Relaxed structures: In2CuMnS4

In In2CuMnS4, one Mn atom in 4 was replaced by Al or Re. All runs used one cell of 32 atoms, in which the atoms and the lattice relaxed.

In2CuMnS4 (I-42m), spin-polarized, relaxed in PBEsol:
{"group": "I-42m", "cell": {"a": 5.613, "c": 11.09}, "sites": [["Cu", "2a", 0, 0, 0], ["In", "4d", 0, 0.5, 0.25], ["Mn", "2b", 0, 0, 0.5], ["S", "8i", 0.247, 0.247, 0.8926]]}

Al substituting for Mn in In2CuMnS4 (I-42m), 1 in 4, spin-polarized, relaxed in PBEsol:
32
Lattice="5.618 -5.6182 -0.0033 -5.6182 -5.6184 -0.0042 -0.001 -5.626 -11.2227" pbc="T T T"
Cu 0.001 -11.243 -11.137
S 4.28 -9.834 -10.107
S 1.342 -7.041 -10.109
S 1.393 -12.675 -9.997
S -1.393 -9.818 -9.994
In -0.045 -14.056 -8.452
In -2.819 -11.318 -8.46
In 2.809 -11.167 -8.462
In 0.039 -8.428 -8.452
S -1.37 -12.674 -6.812
S -4.238 -9.816 -6.786
S 1.37 -9.805 -6.812
S -1.384 -7.045 -6.789
Cu 2.806 -8.428 -5.713
Mn 0.001 -11.241 -5.625
Al -0.002 -5.623 -5.621
Cu -2.809 -8.43 -5.531
S 1.421 -7.006 -4.457
S -1.427 -4.242 -4.457
S -1.435 -9.872 -4.44
S -4.184 -6.993 -4.433
In -0.08 -8.428 -2.786
In -2.807 -5.663 -2.793
In 2.801 -5.579 -2.793
In 0.072 -2.819 -2.781
S 1.43 -9.843 -1.252
S 4.191 -7.01 -1.248
S -1.409 -6.956 -1.136
S 1.417 -4.277 -1.13
Cu 0.003 -11.237 -0.111
Mn -2.805 -8.428 -0.013
Mn 2.811 -8.428 -0.013

Re substituting for Mn in In2CuMnS4 (I-42m), 1 in 4, spin-polarized, relaxed in PBEsol:
{"group": "I-4m2", "cell": {"a": 7.847, "c": 22.9}, "sites": [["Cu", "4e", 0, 0, 0.259], ["Cu", "4f", 0, 0.5, 0.5011], ["In", "16j", 0.2369, 0.2551, 0.1255], ["Mn", "2a", 0, 0, 0], ["Mn", "2c", 0, 0.5, 0.25], ["Mn", "2d", 0, 0.5, 0.75], ["Re", "2b", 0, 0, 0.5], ["S", "8i", 0, 0.2377, 0.202], ["S", "8i", 0, 0.2444, 0.4499], ["S", "8i", 0, 0.2515, 0.6906], ["S", "8i", 0, 0.2556, 0.9442]]}

Re substituting for Mn in In2CuMnS4 (I-42m), 1 in 4, spin-polarized, relaxed in r2SCAN:
{"group": "I-4m2", "cell": {"a": 7.917, "c": 23.25}, "sites": [["Cu", "4e", 0, 0, 0.2615], ["Cu", "4f", 0, 0.5, 0.5015], ["In", "16j", 0.2339, 0.2584, 0.1249], ["Mn", "2a", 0, 0, 0], ["Mn", "2c", 0, 0.5, 0.25], ["Mn", "2d", 0, 0.5, 0.75], ["Re", "2b", 0, 0, 0.5], ["S", "8i", 0, 0.2315, 0.2013], ["S", "8i", 0, 0.2421, 0.4502], ["S", "8i", 0, 0.2506, 0.6872], ["S", "8i", 0, 0.2564, 0.9419]]}
